Relaxed structures: Ti2Nb2CN3

In Ti2Nb2CN3, one N atom in 12 (site 3 of 3) was replaced by O, P or S. All runs used one cell of 32 atoms, in which the atoms and the lattice relaxed.

Ti2Nb2CN3 (P4mm), relaxed in SG4 (VASP):
{"group": "P4mm", "cell": {"a": 3.058, "c": 8.607}, "sites": [["C", "1b", 0.5, 0.5, 0.7445], ["N", "1a", 0, 0, 0.0062], ["N", "1a", 0, 0, 0.4951], ["N", "1b", 0.5, 0.5, 0.2548], ["Nb", "1a", 0, 0, 0.7459], ["Nb", "1b", 0.5, 0.5, 0.0012], ["Ti", "1a", 0, 0, 0.2556], ["Ti", "1b", 0.5, 0.5, 0.4967]]}

Ti2Nb2CN3 (P4mm), relaxed in HSE06 (our DFT code):
{"group": "P4mm", "cell": {"a": 3.062, "c": 8.617}, "sites": [["C", "1b", 0.5, 0.5, 0.7434], ["N", "1a", 0, 0, 0.0074], ["N", "1a", 0, 0, 0.4941], ["N", "1b", 0.5, 0.5, 0.2555], ["Nb", "1a", 0, 0, 0.747], ["Nb", "1b", 0.5, 0.5, 0.9991], ["Ti", "1a", 0, 0, 0.2555], ["Ti", "1b", 0.5, 0.5, 0.498]]}

O substituting for N (site 3 of 3) in Ti2Nb2CN3 (P4mm), 1 in 12, relaxed in r2SCAN (our DFT code):
{"group": "I4mm", "cell": {"a": 6.175, "c": 17.373}, "sites": [["C", "8c", 0.2486, 0.2486, 0.8777], ["N", "2a", 0, 0, 0.0037], ["N", "2a", 0, 0, 0.2465], ["N", "2a", 0, 0, 0.502], ["N", "4b", 0, 0.5, 0.003], ["N", "4b", 0, 0.5, 0.2457], ["N", "8c", 0.2468, 0.2468, 0.623], ["Nb", "2a", 0, 0, 0.3776], ["Nb", "2a", 0, 0, 0.8853], ["Nb", "4b", 0, 0.5, 0.3753], ["Nb", "8c", 0.2391, 0.2391, 0.2506], ["O", "2a", 0, 0, 0.7438], ["Ti", "2a", 0, 0, 0.121], ["Ti", "2a", 0, 0, 0.6162], ["Ti", "4b", 0, 0.5, 0.1229], ["Ti", "8c", 0.2489, 0.2489, 0.0013]]}

O substituting for N (site 3 of 3) in Ti2Nb2CN3 (P4mm), 1 in 12, relaxed in PBEsol (our DFT code):
{"group": "I4mm", "cell": {"a": 6.131, "c": 17.248}, "sites": [["C", "8c", 0.249, 0.249, 0.8775], ["N", "2a", 0, 0, 0.0033], ["N", "2a", 0, 0, 0.2475], ["N", "2a", 0, 0, 0.5017], ["N", "4b", 0, 0.5, 0.0027], ["N", "4b", 0, 0.5, 0.2464], ["N", "8c", 0.2474, 0.2474, 0.6228], ["Nb", "2a", 0, 0, 0.378], ["Nb", "2a", 0, 0, 0.8838], ["Nb", "4b", 0, 0.5, 0.376], ["Nb", "8c", 0.2405, 0.2405, 0.2497], ["O", "2a", 0, 0, 0.7446], ["Ti", "2a", 0, 0, 0.1218], ["Ti", "2a", 0, 0, 0.6166], ["Ti", "4b", 0, 0.5, 0.1229], ["Ti", "8c", 0.2493, 0.2493, 0.0017]]}

O substituting for N (site 3 of 3) in Ti2Nb2CN3 (P4mm), 1 in 12, relaxed in SG4 (VASP):
{"group": "I4mm", "cell": {"a": 6.125, "c": 17.232}, "sites": [["C", "8c", 0.249, 0.249, 0.8774], ["N", "2a", 0, 0, 0.0032], ["N", "2a", 0, 0, 0.2477], ["N", "2a", 0, 0, 0.5016], ["N", "4b", 0, 0.5, 0.0025], ["N", "4b", 0, 0.5, 0.2466], ["N", "8c", 0.2474, 0.2474, 0.6229], ["Nb", "2a", 0, 0, 0.378], ["Nb", "2a", 0, 0, 0.8836], ["Nb", "4b", 0, 0.5, 0.376], ["Nb", "8c", 0.2405, 0.2405, 0.2496], ["O", "2a", 0, 0, 0.7448], ["Ti", "2a", 0, 0, 0.1219], ["Ti", "2a", 0, 0, 0.6167], ["Ti", "4b", 0, 0.5, 0.123], ["Ti", "8c", 0.2494, 0.2494, 0.0016]]}

O substituting for N (site 3 of 3) in Ti2Nb2CN3 (P4mm), 1 in 12, relaxed in HSE06 (our DFT code):
{"group": "I4mm", "cell": {"a": 6.139, "c": 17.256}, "sites": [["C", "8c", 0.2489, 0.2489, 0.878], ["N", "2a", 0, 0, 0.0042], ["N", "2a", 0, 0, 0.2473], ["N", "2a", 0, 0, 0.5026], ["N", "4b", 0, 0.5, 0.0032], ["N", "4b", 0, 0.5, 0.2454], ["N", "8c", 0.2458, 0.2458, 0.6228], ["Nb", "2a", 0, 0, 0.3776], ["Nb", "2a", 0, 0, 0.8855], ["Nb", "4b", 0, 0.5, 0.3739], ["Nb", "8c", 0.2384, 0.2384, 0.2511], ["O", "2a", 0, 0, 0.743], ["Ti", "2a", 0, 0, 0.1216], ["Ti", "2a", 0, 0, 0.6154], ["Ti", "4b", 0, 0.5, 0.1239], ["Ti", "8c", 0.246, 0.246, 0.0006]]}

P substituting for N (site 3 of 3) in Ti2Nb2CN3 (P4mm), 1 in 12, relaxed in r2SCAN (our DFT code):
{"group": "I4mm", "cell": {"a": 6.245, "c": 17.564}, "sites": [["C", "8c", 0.2496, 0.2496, 0.3791], ["N", "2a", 0, 0, 0.0041], ["N", "2a", 0, 0, 0.2405], ["N", "2a", 0, 0, 0.4993], ["N", "4b", 0, 0.5, 0.0031], ["N", "4b", 0, 0.5, 0.2471], ["N", "8c", 0.249, 0.249, 0.1212], ["Nb", "2a", 0, 0, 0.3773], ["Nb", "2a", 0, 0, 0.8844], ["Nb", "4b", 0, 0.5, 0.3782], ["Nb", "8c", 0.2333, 0.2333, 0.2537], ["P", "2a", 0, 0, 0.7452], ["Ti", "2a", 0, 0, 0.1182], ["Ti", "2a", 0, 0, 0.612], ["Ti", "4b", 0, 0.5, 0.1211], ["Ti", "8c", 0.2476, 0.2476, 0.001]]}

P substituting for N (site 3 of 3) in Ti2Nb2CN3 (P4mm), 1 in 12, relaxed in PBEsol (our DFT code):
{"group": "I4mm", "cell": {"a": 6.204, "c": 17.412}, "sites": [["C", "8c", 0.2495, 0.2495, 0.3785], ["N", "2a", 0, 0, 0.0048], ["N", "2a", 0, 0, 0.2437], ["N", "2a", 0, 0, 0.499], ["N", "4b", 0, 0.5, 0.0029], ["N", "4b", 0, 0.5, 0.2472], ["N", "8c", 0.2493, 0.2493, 0.1216], ["Nb", "2a", 0, 0, 0.3777], ["Nb", "2a", 0, 0, 0.8848], ["Nb", "4b", 0, 0.5, 0.378], ["Nb", "8c", 0.2339, 0.2339, 0.2514], ["P", "2a", 0, 0, 0.7457], ["Ti", "2a", 0, 0, 0.1199], ["Ti", "2a", 0, 0, 0.6124], ["Ti", "4b", 0, 0.5, 0.1217], ["Ti", "8c", 0.2483, 0.2483, 0.0015]]}

P substituting for N (site 3 of 3) in Ti2Nb2CN3 (P4mm), 1 in 12, relaxed in SG4 (VASP):
{"group": "I4mm", "cell": {"a": 6.199, "c": 17.39}, "sites": [["C", "8c", 0.2496, 0.2496, 0.3784], ["N", "2a", 0, 0, 0.0047], ["N", "2a", 0, 0, 0.2442], ["N", "2a", 0, 0, 0.4989], ["N", "4b", 0, 0.5, 0.0027], ["N", "4b", 0, 0.5, 0.2474], ["N", "8c", 0.2492, 0.2492, 0.1218], ["Nb", "2a", 0, 0, 0.3778], ["Nb", "2a", 0, 0, 0.8846], ["Nb", "4b", 0, 0.5, 0.378], ["Nb", "8c", 0.234, 0.234, 0.2512], ["P", "2a", 0, 0, 0.7458], ["Ti", "2a", 0, 0, 0.1202], ["Ti", "2a", 0, 0, 0.6125], ["Ti", "4b", 0, 0.5, 0.1218], ["Ti", "8c", 0.2484, 0.2484, 0.0015]]}

S substituting for N (site 3 of 3) in Ti2Nb2CN3 (P4mm), 1 in 12, relaxed in r2SCAN (our DFT code):
{"group": "I4mm", "cell": {"a": 6.196, "c": 18.01}, "sites": [["C", "8c", 0.2488, 0.2488, 0.8802], ["N", "2a", 0, 0, 0.001], ["N", "2a", 0, 0, 0.2203], ["N", "2a", 0, 0, 0.5007], ["N", "4b", 0, 0.5, 0.0036], ["N", "4b", 0, 0.5, 0.2496], ["N", "8c", 0.2471, 0.2471, 0.6195], ["Nb", "2a", 0, 0, 0.3825], ["Nb", "2a", 0, 0, 0.8885], ["Nb", "4b", 0, 0.5, 0.3794], ["Nb", "8c", 0.2236, 0.2236, 0.2601], ["S", "2a", 0, 0, 0.7429], ["Ti", "2a", 0, 0, 0.1122], ["Ti", "2a", 0, 0, 0.6088], ["Ti", "4b", 0, 0.5, 0.1186], ["Ti", "8c", 0.2453, 0.2453, 0.0004]]}

S substituting for N (site 3 of 3) in Ti2Nb2CN3 (P4mm), 1 in 12, relaxed in PBEsol (our DFT code):
{"group": "I4mm", "cell": {"a": 6.163, "c": 17.751}, "sites": [["C", "8c", 0.2493, 0.2493, 0.8799], ["N", "2a", 0, 0, 0.0005], ["N", "2a", 0, 0, 0.2233], ["N", "2a", 0, 0, 0.4995], ["N", "4b", 0, 0.5, 0.0033], ["N", "4b", 0, 0.5, 0.2494], ["N", "8c", 0.2478, 0.2478, 0.6209], ["Nb", "2a", 0, 0, 0.3828], ["Nb", "2a", 0, 0, 0.8859], ["Nb", "4b", 0, 0.5, 0.3792], ["Nb", "8c", 0.2265, 0.2265, 0.2581], ["S", "2a", 0, 0, 0.7417], ["Ti", "2a", 0, 0, 0.1134], ["Ti", "2a", 0, 0, 0.6089], ["Ti", "4b", 0, 0.5, 0.1203], ["Ti", "8c", 0.2466, 0.2466, 0.0009]]}

S substituting for N (site 3 of 3) in Ti2Nb2CN3 (P4mm), 1 in 12, relaxed in SG4 (VASP):
{"group": "I4mm", "cell": {"a": 6.158, "c": 17.703}, "sites": [["C", "8c", 0.2493, 0.2493, 0.8798], ["N", "2a", 0, 0, 0.0004], ["N", "2a", 0, 0, 0.224], ["N", "2a", 0, 0, 0.499], ["N", "4b", 0, 0.5, 0.0032], ["N", "4b", 0, 0.5, 0.2495], ["N", "8c", 0.248, 0.248, 0.6214], ["Nb", "2a", 0, 0, 0.3825], ["Nb", "2a", 0, 0, 0.8855], ["Nb", "4b", 0, 0.5, 0.3791], ["Nb", "8c", 0.2271, 0.2271, 0.2577], ["S", "2a", 0, 0, 0.7416], ["Ti", "2a", 0, 0, 0.1138], ["Ti", "2a", 0, 0, 0.609], ["Ti", "4b", 0, 0.5, 0.1208], ["Ti", "8c", 0.2471, 0.2471, 0.001]]}

S substituting for N (site 3 of 3) in Ti2Nb2CN3 (P4mm), 1 in 12, relaxed in HSE06 (our DFT code):
{"group": "I4mm", "cell": {"a": 6.159, "c": 17.924}, "sites": [["C", "8c", 0.2487, 0.2487, 0.8802], ["N", "2a", 0, 0, 0.0014], ["N", "2a", 0, 0, 0.2195], ["N", "2a", 0, 0, 0.5013], ["N", "4b", 0, 0.5, 0.004], ["N", "4b", 0, 0.5, 0.2496], ["N", "8c", 0.2461, 0.2461, 0.6195], ["Nb", "2a", 0, 0, 0.3815], ["Nb", "2a", 0, 0, 0.8897], ["Nb", "4b", 0, 0.5, 0.3793], ["Nb", "8c", 0.2228, 0.2228, 0.2605], ["S", "2a", 0, 0, 0.7436], ["Ti", "2a", 0, 0, 0.1118], ["Ti", "2a", 0, 0, 0.6082], ["Ti", "4b", 0, 0.5, 0.1183], ["Ti", "8c", 0.2425, 0.2425, 0.9999]]}
